Relaxed structures: Bi2O2Se

Films of Bi2O2Se with (101) faces were cut to different thicknesses. Each has the bulk's composition, and bare surfaces. The in-plane lattice was held at the bulk's, and all atoms relaxed.

The (101) surface of Bi2O2Se (I4/mmm), 3.7 Å film, relaxed in LDA (VASP):
5
Lattice="3.8472 0 0 -1.9236 6.3199 0 0 0 15.5995" pbc="T T F"
O 0 2.11 6.836
Bi 1.924 0.835 6.932
Se 1.924 5.15 7.8
Bi 0 3.144 8.668
O 1.924 1.869 8.764

The (101) surface of Bi2O2Se (I4/mmm), 7.3 Å film, relaxed in LDA (VASP):
10
Lattice="3.8472 0 0 -1.9236 6.3199 0 0 0 19.2642" pbc="T T F"
Bi 1.924 0.683 6.747
O 0 1.944 6.825
Se 1.924 5.151 7.877
O 1.924 1.584 8.695
Bi 0 2.865 8.784
Bi 0 6.264 10.48
O 0 1.225 10.569
Se 1.924 3.978 11.388
O 1.924 0.865 12.439
Bi 0 2.125 12.517

The (101) surface of Bi2O2Se (I4/mmm), 11.0 Å film, relaxed in LDA (VASP):
15
Lattice="3.8472 0 0 -1.9236 6.3199 0 0 0 22.9288" pbc="T T F"
Bi 1.924 0.614 6.691
O 0 1.859 6.817
Se 1.924 5.066 7.827
O 1.924 1.505 8.647
Bi 0 2.718 8.815
Bi 0 6.082 10.321
O 0 1.081 10.513
Se 1.924 3.979 11.464
O 1.924 0.558 12.415
Bi 0 1.876 12.608
Bi 0 5.24 14.114
O 0 0.134 14.282
Se 1.924 2.892 15.102
O 0 6.099 16.112
Bi 0 1.025 16.238
